Crystal record: Ga4Al3N7 (Cm)

The starting structure is that of GaN (F-43m), with 3/7 of the Ga replaced by Al in one ordered arrangement.

Structure relaxed by HSE06 in our DFT code. Relaxed separately: r2SCAN (our DFT code) and the machine-learned potential PET-OMat-S.

Computing times, on virtual CPUs of a shared AMD EPYC server
Method | k-points | One run
HSE06 (our DFT code) | 8×8×4 | 2.5 min on 6 CPUs
HSE06 (VASP) | 4×4×2 | not given
r2SCAN (our DFT code) | 8×8×4 | 2.8 min on 1 CPU
r2SCAN+rVV10 (our DFT code) | 8×8×4 | 75 s on 1 CPU
TM (VASP) | 8×8×4 | not given
HISS (our DFT code) | 4×4×2 | 1.8 min on 1 CPU
PET-OMat-S | n/a | under 1 s on 1 CPU
One run is the wall time to compute the 14-atom cell from scratch, at fixed geometry with those k-points, plus any analysis of its bands, orbitals and charges, which differs between methods. Semilocal runs correct the energies, forces and stresses of HSE06 (VASP) and HISS (our DFT code) for a coarse k-mesh, and a single run's time leaves them out.

The hardness isn't simulated, but is estimated as 0.151 times the shear modulus, by Teter's empirical rule. In tests on known covalent crystals, that was typically within 20% of the measured hardness, and at times 50% off. It leaves out the hardening of real samples by alloying, dopants and other defects.

The crystal is monoclinic (Cm). Its primitive cell in extended XYZ format, in Å:
14
Lattice="0 -3.1424 0 6.8334 1.5712 0.0036 -2.8735 0 7.1335" pbc="T T T"
N 1.46 0 1.221
N 2.21 0 4.319
N 5.816 0 0.262
N -0.36 -1.571 3.319
N 0.358 -1.571 6.41
N 3.894 -1.571 2.304
N 4.618 -1.571 5.364
Al 0.011 0 0.003
Al 2.507 -1.571 1.017
Al 3.237 -1.571 4.078
Ga 0.741 0 3.041
Ga 1.464 0 6.12
Ga 5.015 0 2.039
Ga -1.096 -1.571 5.113

Al has 4 N at 1.89 to 1.90 Å; Ga has 4 N at 1.94 to 1.96 Å.

At 0 K, PBEsol in our DFT code finds no imaginary vibration at the zone centre.

Property | Method and value
Formation energy (eV/atom) | HSE06 gives −0.948, r2SCAN gives −1.059, PET-OMat-S gives −0.914
Bulk modulus (GPa) | PET-OMat-S gives 178
Vickers hardness estimate (GPa) | PET-OMat-S gives 17.3
Shear modulus (GPa) | PET-OMat-S gives 115